Relaxed structures: ScPt2Zn

One point defect at a time was put into ScPt2Zn: Pt-on-Sc antisite; Sc-on-Pt antisite (site 2 of 2). The perfect cell has 36 atoms. Its lattice was held, and the atoms relaxed.

A neutral Pt-on-Sc antisite in ScPt2Zn (I-4m2), 36-atom cell, relaxed in r2SCAN (VASP):
{"group": "I-4m2", "cell": {"a": 11.496, "c": 8.589}, "sites": [["Pt", "2a", 0, 0, 0], ["Pt", "2b", 0, 0, 0.5], ["Pt", "2c", 0, 0.5, 0.25], ["Pt", "8g", 0.1692, 0.1692, 0], ["Pt", "8h", 0.1659, 0.3341, 0.75], ["Pt", "8i", 0, 0.1711, 0.2524], ["Pt", "8i", 0, 0.3336, 0.4996], ["Sc", "8g", 0.1655, 0.1655, 0.5], ["Sc", "8i", 0, 0.3328, 0.9988], ["Zn", "2d", 0, 0.5, 0.75], ["Zn", "8h", 0.1682, 0.3318, 0.25], ["Zn", "8i", 0, 0.1562, 0.7625]]}

A neutral Pt-on-Sc antisite in ScPt2Zn (I-4m2), 36-atom cell, relaxed in PBEsol (VASP):
{"group": "I-4m2", "cell": {"a": 11.434, "c": 8.485}, "sites": [["Pt", "2a", 0, 0, 0], ["Pt", "2b", 0, 0, 0.5], ["Pt", "2c", 0, 0.5, 0.25], ["Pt", "8g", 0.169, 0.169, 0], ["Pt", "8h", 0.1658, 0.3342, 0.75], ["Pt", "8i", 0, 0.1699, 0.2516], ["Pt", "8i", 0, 0.3333, 0.4992], ["Sc", "8g", 0.1654, 0.1654, 0.5], ["Sc", "8i", 0, 0.3329, 0.9991], ["Zn", "2d", 0, 0.5, 0.75], ["Zn", "8h", 0.1681, 0.3319, 0.25], ["Zn", "8i", 0, 0.1581, 0.761]]}

A neutral Sc-on-Pt antisite (site 2 of 2) in ScPt2Zn (I-4m2), 36-atom cell, relaxed in r2SCAN (VASP):
{"group": "I-4m2", "cell": {"a": 11.496, "c": 8.589}, "sites": [["Pt", "2c", 0, 0.5, 0.25], ["Pt", "8g", 0.1657, 0.1657, 0.5], ["Pt", "8h", 0.1665, 0.3335, 0.75], ["Pt", "8i", 0, 0.1565, 0.2425], ["Pt", "8i", 0, 0.3296, 0], ["Sc", "2a", 0, 0, 0], ["Sc", "2d", 0, 0.5, 0.75], ["Sc", "8h", 0.167, 0.333, 0.25], ["Sc", "8i", 0, 0.177, 0.737], ["Zn", "2b", 0, 0, 0.5], ["Zn", "8g", 0.1728, 0.1728, 0], ["Zn", "8i", 0, 0.3384, 0.4944]]}

A neutral Sc-on-Pt antisite (site 2 of 2) in ScPt2Zn (I-4m2), 36-atom cell, relaxed in PBEsol (VASP):
{"group": "I-4m2", "cell": {"a": 11.434, "c": 8.485}, "sites": [["Pt", "2c", 0, 0.5, 0.25], ["Pt", "8g", 0.1657, 0.1657, 0.5], ["Pt", "8h", 0.1665, 0.3335, 0.75], ["Pt", "8i", 0, 0.1576, 0.2434], ["Pt", "8i", 0, 0.33, 0.9998], ["Sc", "2a", 0, 0, 0], ["Sc", "2d", 0, 0.5, 0.75], ["Sc", "8h", 0.167, 0.333, 0.25], ["Sc", "8i", 0, 0.1765, 0.7381], ["Zn", "2b", 0, 0, 0.5], ["Zn", "8g", 0.1723, 0.1723, 0], ["Zn", "8i", 0, 0.3379, 0.4948]]}
